Relaxed structures from a DFT study of interstitial As in Si3N4 (P31c)

They can include metastable forms and reference structures, such as a clean host or a free molecule. Learned potentials proposed many of the starting structures, and made any amorphous part.

A periodic cell (AsN48Si36, net moment 1 μB), relaxed in DD-RSH-CAM:
85
Lattice="3.8763 -6.7139 5.6197 -7.7525 0 5.6197 -3.8763 -6.7139 -5.6197" pbc="T T T"
N -3.909 -6.703 -4.002
N -2.77 -8.853 -2.648
N -6.344 -6.669 -2.618
N -2.656 -4.601 -2.606
N -1.717 -11.135 -1.264
N -5.052 -9.328 -1.283
N -8.775 -6.428 -1.285
N -5.568 -4.399 -1.283
N -1.177 -2.629 -1.284
Si -3.59 -8.401 -1.187
N -3.89 -6.703 -1.183
N -1.044 -6.311 -1.196
Si -5.521 -6.132 -1.191
Si -2.59 -5.559 -1.166
Si -1.407 -10.028 0.021
Si -6.18 -9.595 0.004
Si -7.981 -7.258 0.004
Si -0.227 -7.188 0.032
Si -5.218 -3.282 0
Si -2.318 -2.874 -0.004
N -2.618 -8.81 0.185
N -6.325 -6.755 0.189
N -2.713 -4.545 0.208
N -1.167 -10.799 1.54
N -5.507 -9.008 1.51
N -8.85 -6.963 1.479
N -5.043 -4.096 1.526
N -1.695 -2.313 1.527
Si 0.305 -11.73 1.63
Si -10.357 -7.821 1.593
Si -2.546 -7.834 1.629
Si -5.453 -7.256 1.601
N -1.004 -7.034 1.56
N -3.83 -6.7 1.608
Si -3.564 -4.993 1.638
Si -1.651 -0.581 1.631
N -3.878 -11.184 2.506
N -7.781 -4.549 2.539
N 0.007 -4.478 2.517
Si -4.121 -12.869 2.798
Si -2.317 -10.539 2.819
Si -5.239 -10.16 2.801
Si -0.211 -6.155 2.827
Si -6.213 -3.898 2.801
Si 1.587 -3.826 2.8
Si -9.094 -3.485 2.82
Si -1.338 -3.436 2.803
N -6.193 -6.5 2.939
Si -7.958 -6.305 2.865
N -6.432 -11.434 2.962
N -2.68 -8.852 3.006
N 1.431 -6.688 3.005
N -2.61 -4.603 3.012
N -6.585 -2.188 2.995
As -7.769 -8.819 3.347
N -1.019 -6.405 4.345
N -5.546 -4.383 4.346
Si -6.432 -12.344 4.428
N -5.021 -9.349 4.351
Si -3.547 -8.411 4.441
N -3.847 -6.711 4.449
Si 2.246 -6.16 4.44
Si -5.46 -6.103 4.435
Si -2.542 -5.583 4.44
Si -7.449 -1.732 4.424
N -7.766 -8.943 5.324
N -0.009 -8.949 5.307
N -3.881 -2.237 5.381
Si -6.133 -9.637 5.642
Si -0.233 -7.275 5.619
Si -5.232 -3.281 5.623
N -6.586 -11.292 5.796
N -2.614 -8.831 5.815
N -6.31 -6.773 5.794
N 1.415 -6.763 5.817
N -2.676 -4.57 5.82
N -6.512 -2.12 5.811
N -1.033 -7.035 7.147
N -5.07 -4.182 7.111
N -5.576 -9.052 7.161
Si -5.504 -7.31 7.246
N -3.877 -6.751 7.242
Si -3.563 -5.056 7.231
Si -2.558 -7.868 7.254
N -3.879 -6.739 10.058

A periodic cell (AsN48Si36, charge -1), relaxed in DD-RSH-CAM:
85
Lattice="3.8763 -6.7139 5.6197 -7.7525 0 5.6197 -3.8763 -6.7139 -5.6197" pbc="T T T"
N -3.933 -6.686 -4.012
N -2.891 -8.819 -2.677
N -6.371 -6.631 -2.627
N -2.658 -4.609 -2.609
N -5.063 -9.318 -1.28
N -8.786 -6.441 -1.28
N -5.588 -4.383 -1.285
N -1.169 -2.649 -1.284
N -1.73 -11.162 -1.217
Si -3.612 -8.382 -1.185
N -3.914 -6.684 -1.176
N -1.05 -6.352 -1.214
Si -5.544 -6.111 -1.196
Si -2.589 -5.569 -1.174
Si -1.403 -10.021 0.026
Si -6.172 -9.597 0.005
Si -7.989 -7.262 0.004
Si -0.224 -7.209 0.025
Si -5.212 -3.282 -0.003
Si -2.31 -2.874 -0.003
N -2.606 -8.786 0.172
N -6.34 -6.736 0.188
N -2.697 -4.548 0.198
N -5.465 -8.986 1.468
N -8.871 -6.957 1.469
N -5.03 -4.097 1.525
N -1.697 -2.308 1.526
Si 0.282 -11.717 1.629
N -1.191 -10.787 1.554
Si -10.382 -7.809 1.589
Si -2.537 -7.82 1.628
Si -5.449 -7.251 1.588
N -0.995 -7.009 1.554
N -3.824 -6.685 1.607
Si -3.54 -4.985 1.637
Si -1.671 -0.574 1.637
N -3.95 -11.125 2.54
N -7.778 -4.573 2.54
N 0.089 -4.45 2.541
Si -4.162 -12.811 2.797
Si -2.369 -10.525 2.819
Si -0.18 -6.12 2.818
Si -6.211 -3.915 2.796
Si -9.088 -3.504 2.819
Si -1.265 -3.423 2.797
N -6.427 -11.525 2.942
Si -5.401 -10.079 2.854
N -6.193 -6.516 2.94
Si -7.958 -6.351 2.854
Si 1.72 -3.718 2.852
N -2.663 -8.827 3.01
N 1.439 -6.712 3.01
N -2.56 -4.6 2.993
N -6.582 -2.203 2.993
As -7.752 -8.954 3.34
N -1.003 -6.403 4.335
N -5.54 -4.39 4.34
Si -6.446 -12.367 4.435
N -4.976 -9.349 4.406
Si -3.529 -8.406 4.446
N -3.833 -6.702 4.444
Si 2.237 -6.173 4.446
Si -5.454 -6.114 4.433
Si -2.522 -5.577 4.424
Si -7.446 -1.748 4.423
N -7.755 -8.956 5.346
N -0.002 -8.954 5.303
N -3.878 -2.241 5.388
Si -6.131 -9.635 5.647
Si -0.238 -7.279 5.617
Si -5.227 -3.289 5.624
N -6.599 -11.294 5.793
N -2.59 -8.822 5.818
N -6.307 -6.785 5.791
N 1.405 -6.778 5.817
N -2.665 -4.576 5.809
N -6.508 -2.124 5.809
N -1.034 -7.03 7.146
N -5.052 -4.208 7.088
N -5.574 -9.067 7.175
Si -5.505 -7.326 7.248
N -3.879 -6.779 7.227
Si -3.558 -5.088 7.209
Si -2.549 -7.874 7.258
N -3.889 -6.763 10.064

A periodic cell (AsN48Si36, charge -2, net moment 1 μB), relaxed in DD-RSH-CAM:
85
Lattice="3.8763 -6.7139 5.6197 -7.7525 0 5.6197 -3.8763 -6.7139 -5.6197" pbc="T T T"
N -3.947 -6.689 -4.008
N -2.89 -8.798 -2.669
N -6.384 -6.631 -2.623
N -2.658 -4.611 -2.606
N -5.065 -9.308 -1.284
N -8.794 -6.447 -1.284
N -5.6 -4.384 -1.283
N -1.161 -2.66 -1.282
N -1.7 -11.143 -1.214
Si -3.608 -8.38 -1.174
N -3.918 -6.679 -1.166
N -1.048 -6.389 -1.214
Si -5.552 -6.111 -1.193
Si -2.576 -5.581 -1.174
Si -1.369 -10.003 0.047
Si -6.164 -9.585 0.01
Si -8.004 -7.261 0.009
Si -0.226 -7.247 0.046
Si -5.215 -3.283 -0.008
Si -2.308 -2.876 -0.007
N -2.599 -8.779 0.179
N -6.35 -6.731 0.195
N -2.69 -4.548 0.195
N -5.36 -8.976 1.423
N -8.933 -6.87 1.423
N -5.024 -4.095 1.522
N -1.701 -2.305 1.523
Si 0.274 -11.721 1.633
N -1.225 -10.833 1.563
Si -10.385 -7.8 1.586
Si -2.536 -7.81 1.633
Si -5.44 -7.254 1.586
N -1.017 -6.956 1.563
N -3.821 -6.671 1.612
Si -3.53 -4.98 1.639
Si -1.681 -0.569 1.639
N -3.979 -11.12 2.552
N -7.768 -4.601 2.553
N 0.11 -4.428 2.553
Si -4.177 -12.804 2.798
Si -2.392 -10.532 2.816
Si -5.46 -10.046 2.844
Si -7.956 -6.421 2.844
Si -0.173 -6.096 2.816
Si -6.21 -3.932 2.798
Si 1.78 -3.681 2.844
Si -9.07 -3.521 2.816
Si -1.25 -3.413 2.798
N -6.176 -6.53 2.949
N -6.446 -11.533 2.951
As -7.755 -8.954 3.027
N -2.665 -8.826 3.014
N 1.44 -6.712 3.014
N -2.552 -4.589 2.996
N -6.576 -2.215 2.996
N -0.998 -6.391 4.337
N -5.53 -4.394 4.335
Si -6.449 -12.364 4.446
N -5.009 -9.332 4.406
Si -3.547 -8.412 4.445
Si 2.24 -6.156 4.446
Si -5.455 -6.119 4.445
Si -2.518 -5.57 4.427
Si -7.442 -1.754 4.427
N -3.827 -6.7 4.453
N -0.002 -8.954 5.3
N -3.879 -2.24 5.37
N -7.755 -8.955 5.561
Si -0.238 -7.276 5.612
Si -5.221 -3.303 5.629
Si -6.164 -9.614 5.667
N -6.608 -11.291 5.799
N -2.595 -8.829 5.815
N -6.304 -6.794 5.798
N 1.402 -6.772 5.815
N -2.656 -4.569 5.815
N -6.506 -2.135 5.815
N -5.095 -4.302 7.043
N -1.035 -7.036 7.143
N -5.516 -9.074 7.183
N -3.869 -6.789 7.232
Si -3.563 -5.095 7.206
Si -2.549 -7.886 7.259
Si -5.497 -7.332 7.253
N -3.891 -6.769 10.073

A periodic cell (AsN48Si36, charge -3), relaxed in DD-RSH-CAM:
85
Lattice="3.8763 -6.7139 5.6197 -7.7525 0 5.6197 -3.8763 -6.7139 -5.6197" pbc="T T T"
N -3.888 -6.754 -3.929
N -2.742 -8.908 -2.573
N -6.33 -6.7 -2.587
N -2.631 -4.646 -2.599
N -8.917 -6.865 -1.48
N -1.761 -11.138 -1.259
N -5.495 -4.441 -1.253
N -5.041 -9.367 -1.23
N -1.049 -6.432 -1.21
Si -2.574 -5.621 -1.156
N -1.184 -2.625 -1.245
Si -3.536 -8.474 -1.101
N -3.868 -6.76 -1.138
Si -5.504 -6.183 -1.142
Si -1.127 -10.125 0.042
Si -8.03 -7.166 0.032
Si -5.264 -3.304 0.026
Si -2.322 -2.904 0.019
Si -6.204 -9.581 0.059
Si -0.22 -7.27 0.057
N -2.549 -8.873 0.231
N -6.27 -6.876 0.216
N -2.702 -4.593 0.229
N -5.542 -9.075 1.582
Si -2.547 -7.901 1.647
N -1.038 -7.028 1.584
N -5.059 -4.121 1.567
N -1.719 -2.338 1.562
Si 0.195 -11.739 1.694
N -1.274 -10.842 1.658
Si -10.321 -7.884 1.685
Si -5.497 -7.351 1.68
N -8.741 -7.216 1.69
N -3.864 -6.752 1.676
Si -3.576 -5.046 1.662
Si -1.64 -0.602 1.659
N -0.034 -4.491 2.51
N -3.93 -11.249 2.575
N -7.752 -4.522 2.736
Si -4.144 -12.968 2.841
Si -0.235 -6.164 2.84
Si 1.54 -3.862 2.846
Si -9.109 -3.459 2.823
Si -1.357 -3.445 2.849
Si -2.384 -10.582 2.895
Si -5.261 -10.183 2.914
Si -7.987 -6.222 2.886
Si -6.191 -3.859 2.874
N -6.541 -11.333 3.042
N -6.311 -6.661 3.042
N -2.633 -4.613 3.039
N -6.621 -2.19 3.004
N -2.702 -8.879 3.06
N 1.408 -6.661 3.054
N -5.159 -9.09 4.276
N -1.035 -6.407 4.363
N -5.512 -4.395 4.383
Si -3.61 -8.393 4.452
N -3.865 -6.688 4.487
Si -5.501 -6.135 4.486
Si 2.271 -6.142 4.472
Si -2.564 -5.576 4.484
Si -7.441 -1.691 4.463
Si -6.33 -12.267 4.552
N -0.025 -8.981 5.346
N -7.7 -8.896 5.377
N -3.882 -2.226 5.414
Si -0.231 -7.29 5.622
As -4.527 -11.42 5.675
N -7.25 -11.159 5.731
Si -6.119 -9.71 5.691
Si -5.209 -3.261 5.667
N -2.636 -8.812 5.825
N 1.42 -6.788 5.839
N -6.34 -6.681 5.882
N -2.7 -4.569 5.857
N -6.527 -2.141 5.861
N -1.046 -7.037 7.114
N -5.625 -8.983 7.248
N -5.068 -4.12 7.185
Si -2.576 -7.85 7.275
Si -5.528 -7.278 7.295
N -3.889 -6.722 7.281
Si -3.578 -5.017 7.295
N -3.868 -6.724 10.098

A periodic cell (AsN48Si36, charge -4, net moment 1 μB), relaxed in DD-RSH-CAM:
85
Lattice="3.8763 -6.7139 5.6197 -7.7525 0 5.6197 -3.8763 -6.7139 -5.6197" pbc="T T T"
N -3.915 -6.7 -3.992
N -2.828 -8.826 -2.638
N -6.398 -6.614 -2.634
N -2.618 -4.62 -2.624
N -5.079 -9.32 -1.254
N -1.028 -6.421 -1.285
N -5.559 -4.39 -1.272
N -1.145 -2.652 -1.293
Si -3.611 -8.412 -1.171
N -3.909 -6.694 -1.171
N -8.731 -6.5 -1.196
Si -5.562 -6.134 -1.213
Si -2.571 -5.599 -1.19
N -1.886 -11.133 -1.13
Si -1.396 -9.998 0.049
Si -7.959 -7.334 0.042
Si -0.237 -7.271 0.023
Si -5.2 -3.263 -0.02
Si -2.286 -2.872 -0.004
Si -6.188 -9.642 0.082
N -2.602 -8.754 0.195
N -6.326 -6.752 0.206
N -2.663 -4.562 0.187
N -5.274 -8.984 1.426
N -8.86 -6.931 1.494
N -1.039 -6.933 1.531
N -5.011 -4.075 1.504
N -1.7 -2.309 1.537
Si 0.302 -11.729 1.608
N -1.16 -10.81 1.571
Si -10.352 -7.831 1.62
Si -2.549 -7.797 1.64
Si -5.452 -7.296 1.599
N -3.845 -6.661 1.635
Si -3.526 -4.98 1.64
Si -1.686 -0.553 1.646
N -3.85 -11.084 2.514
N -7.755 -4.505 2.491
N 0.051 -4.441 2.575
Si -4.33 -12.718 2.803
Si -2.307 -10.512 2.824
Si -5.373 -10.14 2.83
As -7.636 -9.48 2.787
Si -7.964 -6.214 2.789
Si -0.198 -6.103 2.817
Si -6.185 -3.839 2.761
Si 1.786 -3.777 2.81
Si -9.092 -3.454 2.783
Si -1.284 -3.425 2.834
N -6.024 -11.841 2.893
N -2.604 -8.803 3.032
N 1.415 -6.72 2.998
N -6.277 -6.628 2.964
N -2.585 -4.593 3.014
N -6.569 -2.158 2.98
N -1.02 -6.417 4.334
N -5.549 -4.397 4.252
N -4.965 -9.346 4.392
Si -3.533 -8.406 4.445
N -3.86 -6.706 4.426
Si -5.488 -6.123 4.428
Si 2.265 -6.11 4.396
Si -7.432 -1.715 4.422
Si -6.379 -12.41 4.458
Si -2.544 -5.572 4.471
N 0.023 -8.964 5.271
N -3.884 -2.287 5.322
N -7.788 -8.954 5.533
Si -6.191 -9.601 5.589
Si -0.207 -7.277 5.604
Si -5.261 -3.332 5.6
N -6.587 -11.296 5.777
N -2.581 -8.818 5.815
N -6.327 -6.823 5.758
N 1.442 -6.801 5.782
N -2.68 -4.602 5.85
N -6.495 -2.095 5.796
N -5.373 -4.421 6.871
N -5.555 -9.049 7.141
N -0.996 -7.072 7.119
Si -2.564 -7.804 7.233
Si -5.486 -7.286 7.222
N -3.883 -6.739 7.219
Si -3.661 -4.903 7.422
N -3.877 -6.75 10.091

A periodic cell (AsN48Si36, charge -5), relaxed in DD-RSH-CAM:
85
Lattice="3.8763 -6.7139 5.6197 -7.7525 0 5.6197 -3.8763 -6.7139 -5.6197" pbc="T T T"
N -3.901 -6.696 -3.985
N -6.387 -6.603 -2.661
N -2.825 -8.804 -2.645
N -2.613 -4.619 -2.634
N -5.078 -9.281 -1.284
N -1.025 -6.417 -1.288
N -5.573 -4.384 -1.273
N -1.125 -2.673 -1.307
Si -3.614 -8.389 -1.179
N -3.905 -6.674 -1.178
N -8.679 -6.504 -1.197
Si -5.561 -6.13 -1.232
Si -2.566 -5.586 -1.196
N -2.026 -11.069 -1.077
N -0.061 -8.947 0.009
Si -7.93 -7.346 0.044
Si -0.246 -7.264 0.034
Si -5.199 -3.251 -0.025
Si -2.284 -2.845 -0.022
Si -1.44 -9.98 0.068
Si -6.159 -9.677 0.056
N -2.619 -8.714 0.199
N -6.308 -6.749 0.197
N -2.667 -4.546 0.172
N -5.289 -8.993 1.419
N -8.845 -6.933 1.485
N -1.06 -6.896 1.524
N -5.008 -4.074 1.498
N -1.694 -2.298 1.519
Si 0.288 -11.727 1.609
N -1.179 -10.813 1.582
Si -10.346 -7.829 1.602
Si -2.551 -7.776 1.644
Si -5.443 -7.305 1.588
N -3.849 -6.652 1.633
Si -3.523 -4.973 1.626
Si -1.685 -0.522 1.577
N -3.882 -11.09 2.518
N -7.738 -4.513 2.493
N 0.021 -4.438 2.574
Si -4.319 -12.735 2.787
Si -2.334 -10.519 2.823
Si -5.42 -10.153 2.816
Si -7.957 -6.218 2.788
Si -0.195 -6.111 2.822
Si -6.166 -3.846 2.771
Si 1.699 -3.754 2.849
Si -9.081 -3.464 2.768
Si -1.31 -3.413 2.82
N -6.074 -11.845 2.938
As -7.648 -9.457 2.884
N -2.614 -8.805 3.021
N 1.386 -6.774 2.956
N -6.271 -6.634 2.951
N -2.597 -4.587 2.996
N -6.537 -2.17 2.98
Si 2.483 -5.939 4.098
N -1.023 -6.429 4.318
N -5.537 -4.409 4.272
N -4.972 -9.35 4.375
Si -3.538 -8.41 4.439
N -3.852 -6.71 4.422
Si -5.476 -6.137 4.418
Si -7.403 -1.753 4.435
Si -6.333 -12.451 4.507
Si -2.532 -5.555 4.482
N 0.021 -8.952 5.263
N -3.859 -2.295 5.352
Si -6.223 -9.613 5.551
Si -0.144 -7.238 5.579
Si -5.208 -3.36 5.638
N -6.327 -6.837 5.735
N 1.492 -6.783 5.718
N -6.595 -11.307 5.782
N -2.593 -8.827 5.813
N -2.633 -4.589 5.816
N -6.463 -2.134 5.808
N -5.389 -4.399 6.941
N -5.547 -9.088 7.109
N -0.988 -7.071 7.102
Si -2.557 -7.808 7.224
Si -5.509 -7.342 7.201
N -3.907 -6.787 7.239
Si -3.898 -5.009 7.812
N -3.794 -6.812 10.16

A periodic cell (AsN48Si36, charge -5), relaxed in HSE06:
85
Lattice="3.8763 -6.7139 5.6197 -7.7525 0 5.6197 -3.8763 -6.7139 -5.6197" pbc="T T T"
N -3.901 -6.697 -3.98
N -6.39 -6.608 -2.661
N -2.818 -8.803 -2.638
N -2.617 -4.613 -2.63
N -5.082 -9.279 -1.283
N -1.027 -6.417 -1.292
N -5.575 -4.386 -1.273
N -1.122 -2.675 -1.31
Si -3.616 -8.388 -1.174
N -3.907 -6.673 -1.175
N -8.676 -6.506 -1.2
Si -5.564 -6.13 -1.232
Si -2.566 -5.584 -1.194
N -2.043 -11.07 -1.073
N -0.067 -8.947 0.01
Si -7.929 -7.348 0.045
Si -0.249 -7.261 0.033
Si -5.197 -3.25 -0.029
Si -2.281 -2.844 -0.026
Si -1.449 -9.983 0.071
Si -6.157 -9.68 0.06
N -2.626 -8.714 0.207
N -6.31 -6.742 0.203
N -2.656 -4.547 0.178
N -5.281 -8.991 1.417
N -8.848 -6.932 1.483
N -1.064 -6.887 1.523
N -5.004 -4.072 1.494
N -1.695 -2.295 1.518
Si 0.29 -11.726 1.61
N -1.179 -10.817 1.582
Si -10.347 -7.831 1.604
Si -5.442 -7.304 1.59
N -3.848 -6.648 1.639
Si -3.519 -4.968 1.631
Si -1.686 -0.52 1.576
Si -2.55 -7.773 1.65
N -3.882 -11.089 2.501
N -7.736 -4.513 2.477
N 0.023 -4.434 2.564
Si -4.315 -12.737 2.782
Si -2.333 -10.518 2.822
Si -5.426 -10.154 2.809
Si -7.957 -6.219 2.785
Si -0.194 -6.11 2.821
Si -6.163 -3.844 2.766
Si 1.705 -3.757 2.848
Si -9.081 -3.463 2.762
Si -1.31 -3.409 2.819
N -6.076 -11.85 2.934
As -7.651 -9.453 2.882
N -2.602 -8.802 3.027
N 1.383 -6.785 2.963
N -6.273 -6.643 2.956
N -2.604 -4.576 3.008
N -6.526 -2.166 2.984
Si 2.477 -5.942 4.106
N -1.026 -6.425 4.317
N -5.535 -4.41 4.269
N -4.972 -9.352 4.369
Si -3.538 -8.411 4.44
N -3.852 -6.71 4.426
Si -5.477 -6.138 4.42
Si -7.4 -1.756 4.436
Si -6.332 -12.454 4.509
Si -2.534 -5.551 4.491
N 0.023 -8.951 5.243
N -3.858 -2.299 5.345
Si -6.225 -9.612 5.542
Si -0.14 -7.235 5.571
Si -5.208 -3.365 5.638
N -6.331 -6.831 5.737
N 1.498 -6.773 5.711
N -6.591 -11.307 5.782
N -2.599 -8.832 5.817
N -2.63 -4.596 5.837
N -6.467 -2.143 5.814
N -5.392 -4.412 6.937
N -5.544 -9.088 7.104
N -0.98 -7.076 7.098
Si -2.552 -7.807 7.225
Si -5.511 -7.342 7.202
N -3.907 -6.787 7.241
Si -3.9 -5.009 7.814
N -3.796 -6.814 10.167

A periodic cell (AsN48Si36, net moment 1 μB), relaxed in HSE06:
85
Lattice="3.8763 -6.7139 5.6197 -7.7525 0 5.6197 -3.8763 -6.7139 -5.6197" pbc="T T T"
N -3.911 -6.694 -3.993
N -2.803 -8.85 -2.653
N -6.361 -6.638 -2.618
N -2.638 -4.603 -2.609
N -1.709 -11.119 -1.273
N -5.055 -9.328 -1.287
N -8.775 -6.434 -1.274
N -1.032 -6.373 -1.267
N -5.566 -4.382 -1.286
N -1.158 -2.631 -1.275
Si -3.598 -8.399 -1.188
N -3.897 -6.699 -1.178
Si -5.529 -6.111 -1.194
Si -2.582 -5.577 -1.177
Si -1.403 -10.013 0.02
Si -6.168 -9.601 0.002
Si -7.978 -7.256 0.003
Si -0.228 -7.195 0.018
Si -5.207 -3.271 -0.008
Si -2.306 -2.875 -0.003
N -2.615 -8.797 0.181
N -6.336 -6.718 0.197
N -2.677 -4.56 0.203
N -1.176 -10.786 1.54
N -5.472 -8.995 1.476
N -1.015 -7.019 1.537
N -8.844 -6.943 1.488
N -5.029 -4.089 1.525
N -1.702 -2.299 1.527
Si 0.295 -11.719 1.63
Si -10.352 -7.814 1.611
Si -2.556 -7.828 1.633
Si -5.469 -7.261 1.592
N -3.848 -6.69 1.622
Si -3.552 -4.992 1.634
Si -1.663 -0.562 1.638
N -3.928 -11.126 2.525
N -7.758 -4.482 2.502
N 0.006 -4.478 2.492
Si -4.148 -12.811 2.799
Si -2.348 -10.524 2.818
Si -7.982 -6.179 2.797
Si -0.217 -6.153 2.817
Si -6.181 -3.839 2.8
Si 1.576 -3.808 2.797
Si -9.102 -3.454 2.825
Si -1.331 -3.423 2.795
N -6.415 -11.528 2.943
Si -5.365 -10.094 2.865
N -2.646 -8.824 3.02
N 1.423 -6.689 3.012
N -6.281 -6.611 2.975
N -2.609 -4.591 3.009
N -6.547 -2.152 3.019
As -7.632 -9 3.32
N -1.026 -6.404 4.336
N -5.551 -4.39 4.336
Si -6.431 -12.363 4.44
N -4.941 -9.369 4.425
N -3.861 -6.707 4.441
Si 2.241 -6.151 4.443
Si -5.481 -6.118 4.435
Si -2.55 -5.58 4.431
Si -7.439 -1.722 4.442
Si -3.516 -8.405 4.456
N -7.737 -8.946 5.314
N 0.007 -8.945 5.293
N -3.872 -2.235 5.37
Si -0.234 -7.267 5.617
Si -5.221 -3.279 5.622
Si -6.11 -9.639 5.652
N -6.582 -11.294 5.8
N -2.586 -8.813 5.835
N -6.322 -6.748 5.809
N 1.408 -6.736 5.821
N -2.678 -4.574 5.815
N -6.503 -2.119 5.826
N -1.026 -7.015 7.145
N -5.048 -4.159 7.126
N -5.591 -9.041 7.181
N -3.889 -6.764 7.231
Si -3.558 -5.08 7.222
Si -2.542 -7.846 7.262
Si -5.514 -7.307 7.252
N -3.889 -6.741 10.075

A periodic cell (AsN48Si36, charge +2, atomic moments summing to 0.6 μB), relaxed in r2SCAN:
85
Lattice="3.8763 -6.7139 5.6197 -7.7525 0 5.6197 -3.8763 -6.7139 -5.6197" pbc="T T T"
N -3.876 -6.736 -3.986
N -2.658 -8.844 -2.59
N -6.327 -6.663 -2.609
N -2.619 -4.611 -2.616
N -1.694 -11.11 -1.293
N -5.047 -9.322 -1.29
N -8.782 -6.411 -1.277
N -1.02 -6.406 -1.291
N -5.589 -4.423 -1.269
N -1.19 -2.613 -1.302
Si -3.565 -8.424 -1.18
N -3.87 -6.722 -1.166
Si -5.502 -6.17 -1.163
Si -2.554 -5.608 -1.186
Si -1.353 -9.999 -0.019
Si -6.186 -9.6 -0.009
Si -7.978 -7.272 -0.002
Si -0.208 -7.257 -0.028
Si -2.268 -2.926 0.003
Si -5.316 -3.346 0.055
N -2.642 -8.85 0.218
N -6.332 -6.745 0.216
N -2.693 -4.581 0.198
N -1.173 -10.874 1.497
N -5.553 -9.035 1.524
N -8.784 -7.023 1.524
N -1.047 -6.973 1.497
N -1.754 -2.307 1.523
Si 0.333 -11.764 1.609
Si -10.306 -7.849 1.636
Si -2.566 -7.816 1.584
Si -5.518 -7.308 1.639
Si -3.556 -5.026 1.644
N -5.021 -4.091 1.559
Si -1.633 -0.572 1.633
N -3.882 -6.729 1.652
N -3.9 -11.189 2.475
N -7.731 -4.49 2.484
N -0.006 -4.437 2.471
Si -4.107 -12.879 2.827
Si -2.32 -10.641 2.779
Si -5.259 -10.165 2.794
Si -7.965 -6.179 2.795
Si -0.219 -6.103 2.782
Si -6.175 -3.83 2.838
Si 1.578 -3.81 2.795
Si -9.068 -3.463 2.78
Si -1.365 -3.425 2.808
N -6.521 -11.317 3.025
N -6.326 -6.707 3.025
N 1.43 -6.657 2.997
N -2.624 -4.605 3.016
N -6.555 -2.146 3.036
N -2.463 -8.855 3.063
As -0.247 -8.875 3.251
N -5.004 -9.336 4.314
N -1.019 -6.373 4.338
N -5.55 -4.413 4.345
Si -6.436 -12.311 4.443
N -3.858 -6.728 4.441
Si -5.497 -6.144 4.439
Si 2.255 -6.119 4.436
Si -3.551 -8.415 4.473
Si -2.572 -5.573 4.451
Si -7.444 -1.698 4.456
N -0.062 -8.944 5.217
N -7.749 -8.956 5.331
N -3.881 -2.241 5.3
Si -6.166 -9.608 5.6
Si -5.228 -3.277 5.617
Si -0.23 -7.166 5.655
N -6.531 -11.293 5.823
N -6.32 -6.742 5.821
N 1.421 -6.738 5.818
N -2.666 -4.575 5.835
N -6.522 -2.131 5.835
N -2.642 -8.844 5.857
N -5.554 -9.026 7.142
N -5.037 -4.095 7.145
Si -5.488 -7.279 7.237
N -1.022 -7.043 7.169
Si -2.567 -7.842 7.283
N -3.865 -6.713 7.254
Si -3.569 -5.007 7.255
N -3.881 -6.715 10.07

A periodic cell (AsN48Si36, atomic moments summing to 0.6 μB), relaxed in r2SCAN:
85
Lattice="3.8763 -6.7139 5.6197 -7.7525 0 5.6197 -3.8763 -6.7139 -5.6197" pbc="T T T"
N -3.913 -6.694 -3.992
N -2.801 -8.843 -2.651
N -6.361 -6.647 -2.614
N -2.643 -4.602 -2.608
N -1.716 -11.119 -1.273
N -5.058 -9.333 -1.29
N -8.768 -6.431 -1.273
N -1.03 -6.367 -1.265
N -5.568 -4.381 -1.288
N -1.157 -2.633 -1.277
Si -3.602 -8.4 -1.187
N -3.897 -6.699 -1.178
Si -5.529 -6.111 -1.193
Si -2.582 -5.578 -1.176
Si -1.407 -10.011 0.017
Si -6.167 -9.606 0.003
Si -7.974 -7.253 0.005
Si -0.223 -7.193 0.016
Si -5.21 -3.269 -0.011
Si -2.305 -2.879 -0.006
N -2.621 -8.798 0.183
N -6.335 -6.71 0.201
N -2.672 -4.563 0.206
N -1.176 -10.781 1.541
N -5.469 -8.998 1.475
N -1.013 -7.021 1.536
N -8.845 -6.942 1.489
N -5.027 -4.083 1.525
N -1.705 -2.301 1.525
Si 0.293 -11.719 1.63
Si -10.354 -7.812 1.611
Si -2.557 -7.826 1.632
Si -5.466 -7.264 1.591
N -3.848 -6.688 1.621
Si -3.552 -4.99 1.635
Si -1.663 -0.565 1.64
N -3.931 -11.124 2.522
N -7.757 -4.484 2.496
N 0.008 -4.477 2.485
Si -4.144 -12.814 2.797
Si -2.35 -10.52 2.816
Si -7.976 -6.184 2.797
Si -0.215 -6.155 2.814
Si -6.181 -3.835 2.798
Si 1.577 -3.8 2.794
Si -9.105 -3.458 2.824
Si -1.335 -3.427 2.792
N -6.425 -11.53 2.948
Si -5.376 -10.094 2.869
N -2.645 -8.821 3.021
N 1.424 -6.694 3.015
N -6.276 -6.617 2.976
N -2.616 -4.589 3.013
N -6.542 -2.147 3.024
As -7.643 -8.993 3.298
N -1.021 -6.4 4.336
N -5.552 -4.389 4.334
Si -6.429 -12.367 4.443
N -4.935 -9.372 4.429
N -3.859 -6.708 4.442
Si -5.479 -6.117 4.436
Si 2.24 -6.149 4.444
Si -2.548 -5.58 4.432
Si -7.44 -1.721 4.444
Si -3.514 -8.405 4.459
N -7.736 -8.947 5.307
N 0.008 -8.945 5.284
N -3.871 -2.235 5.367
Si -0.228 -7.264 5.616
Si -5.225 -3.278 5.621
Si -6.109 -9.643 5.651
N -6.578 -11.298 5.803
N -2.589 -8.815 5.84
N -6.32 -6.742 5.813
N 1.41 -6.728 5.826
N -2.672 -4.579 5.819
N -6.508 -2.122 5.829
N -1.023 -7.017 7.143
N -5.049 -4.162 7.124
N -5.592 -9.043 7.181
N -3.888 -6.767 7.231
Si -3.559 -5.083 7.222
Si -2.54 -7.845 7.266
Si -5.513 -7.309 7.253
N -3.891 -6.741 10.075
